Relaxed structures: BaTb2PdO5

One point defect at a time was put into BaTb2PdO5: Pd-on-Ba antisite; Tb vacancy. The perfect cell has 36 atoms. Its lattice was held, and the atoms relaxed.

BaTb2PdO5 (P4/mbm), spin-polarized, relaxed in r2SCAN:
{"group": "P4/mbm", "cell": {"a": 6.561, "c": 5.879}, "sites": [["Ba", "2a", 0, 0, 0], ["O", "2b", 0, 0, 0.5], ["O", "8k", 0.1415, 0.3585, 0.2561], ["Pd", "2d", 0, 0.5, 0], ["Tb", "4h", 0.1751, 0.6751, 0.5]]}

A neutral Pd-on-Ba antisite in BaTb2PdO5 (P4/mbm), 36-atom cell, spin-polarized, relaxed in PBEsol:
{"group": "I4/m", "cell": {"a": 9.199, "c": 11.674}, "sites": [["Ba", "2b", 0, 0, 0.5], ["Ba", "4c", 0, 0.5, 0], ["O", "4d", 0, 0.5, 0.25], ["O", "4e", 0, 0, 0.2473], ["O", "16i", 0.1057, 0.7463, 0.3713], ["O", "16i", 0.1177, 0.7361, 0.1333], ["Pd", "2a", 0, 0, 0], ["Pd", "8h", 0.2477, 0.2512, 0], ["Tb", "16i", 0.0735, 0.2493, 0.2433]]}
